Relaxed structures: LaAuGa2

In LaAuGa2, a fraction x of the Au atoms was replaced by Ag. Every composition used one cell of 8 atoms with 2 of these sites, and the atoms and the lattice relaxed.

LaAuGa2 (Cmcm), relaxed in PBEsol (our DFT code):
{"group": "Cmcm", "cell": {"a": 4.675, "b": 10.463, "c": 6.643}, "sites": [["Au", "4c", 0, 0.1995, 0.25], ["Ga", "8f", 0, 0.3802, 0.5539], ["La", "4c", 0, 0.0987, 0.75]]}

LaAuGa2 (Cmcm), relaxed in vdW-DF2 (VASP):
{"group": "Cmcm", "cell": {"a": 4.888, "b": 11.161, "c": 7.11}, "sites": [["Au", "4c", 0, 0.1804, 0.25], ["Ga", "8f", 0, 0.3856, 0.552], ["La", "4c", 0, 0.1154, 0.75]]}

LaAuGa2 (Cmcm), relaxed in r2SCAN+SOC (our DFT code):
{"group": "Cmcm", "cell": {"a": 4.711, "b": 10.559, "c": 6.708}, "sites": [["Au", "4c", 0, 0.2005, 0.25], ["Ga", "8f", 0, 0.3807, 0.5552], ["La", "4c", 0, 0.099, 0.75]]}

LaAuGa2 (Cmcm), relaxed in HSE06 (our DFT code):
{"group": "Cmcm", "cell": {"a": 4.723, "b": 10.574, "c": 6.723}, "sites": [["Au", "4c", 0, 0.2, 0.25], ["Ga", "8f", 0, 0.3799, 0.5543], ["La", "4c", 0, 0.0985, 0.75]]}

LaAuGa2 (Cmcm), relaxed in HSEsol+SOC (our DFT code):
{"group": "Cmcm", "cell": {"a": 4.66, "b": 10.449, "c": 6.638}, "sites": [["Au", "4c", 0, 0.201, 0.25], ["Ga", "8f", 0, 0.3789, 0.5542], ["La", "4c", 0, 0.0968, 0.75]]}

La2AgAuGa4 (Amm2), relaxed in PBEsol (our DFT code):
{"group": "Amm2", "cell": {"a": 6.636, "b": 4.697, "c": 10.49}, "sites": [["Ag", "2b", 0.5, 0, 0.8017], ["Au", "2a", 0, 0, 0.1982], ["Ga", "4c", 0.1961, 0, 0.6183], ["Ga", "4c", 0.305, 0, 0.3816], ["La", "2a", 0, 0, 0.8989], ["La", "2b", 0.5, 0, 0.1012]]}

La2AgAuGa4 (Amm2), relaxed in vdW-DF2 (VASP):
{"group": "Amm2", "cell": {"a": 7.065, "b": 4.935, "c": 11.18}, "sites": [["Ag", "2b", 0.5, 0, 0.8177], ["Au", "2a", 0, 0, 0.1801], ["Ga", "4c", 0.1994, 0, 0.6138], ["Ga", "4c", 0.3048, 0, 0.3877], ["La", "2a", 0, 0, 0.8816], ["La", "2b", 0.5, 0, 0.1176]]}

La2AgAuGa4 (Amm2), relaxed in r2SCAN+SOC (our DFT code):
{"group": "Amm2", "cell": {"a": 6.706, "b": 4.746, "c": 10.602}, "sites": [["Ag", "2b", 0.5, 0, 0.8017], ["Au", "2a", 0, 0, 0.1984], ["Ga", "4c", 0.1941, 0, 0.6166], ["Ga", "4c", 0.3063, 0, 0.3832], ["La", "2a", 0, 0, 0.8972], ["La", "2b", 0.5, 0, 0.1031]]}

La2AgAuGa4 (Amm2), relaxed in HSE06 (our DFT code):
{"group": "Amm2", "cell": {"a": 6.737, "b": 4.754, "c": 10.618}, "sites": [["Ag", "2b", 0.5, 0, 0.8026], ["Au", "2a", 0, 0, 0.1978], ["Ga", "4c", 0.1949, 0, 0.6175], ["Ga", "4c", 0.3055, 0, 0.3822], ["La", "2a", 0, 0, 0.8974], ["La", "2b", 0.5, 0, 0.1029]]}

La2AgAuGa4 (Amm2), relaxed in HSEsol+SOC (our DFT code):
{"group": "Amm2", "cell": {"a": 6.646, "b": 4.695, "c": 10.483}, "sites": [["Ag", "2b", 0.5, 0, 0.8014], ["Au", "2a", 0, 0, 0.1989], ["Ga", "4c", 0.1949, 0, 0.6185], ["Ga", "4c", 0.3052, 0, 0.3812], ["La", "2a", 0, 0, 0.8994], ["La", "2b", 0.5, 0, 0.101]]}

LaAgGa2 (Cmcm), relaxed in PBEsol (our DFT code):
{"group": "Cmcm", "cell": {"a": 4.727, "b": 10.508, "c": 6.632}, "sites": [["Ag", "4c", 0, 0.1974, 0.25], ["Ga", "8f", 0, 0.3831, 0.5552], ["La", "4c", 0, 0.1041, 0.75]]}

LaAgGa2 (Cmcm), relaxed in HSE06 (our DFT code):
{"group": "Cmcm", "cell": {"a": 4.8, "b": 10.657, "c": 6.762}, "sites": [["Ag", "4c", 0, 0.1951, 0.25], ["Ga", "8f", 0, 0.3856, 0.5568], ["La", "4c", 0, 0.1087, 0.75]]}
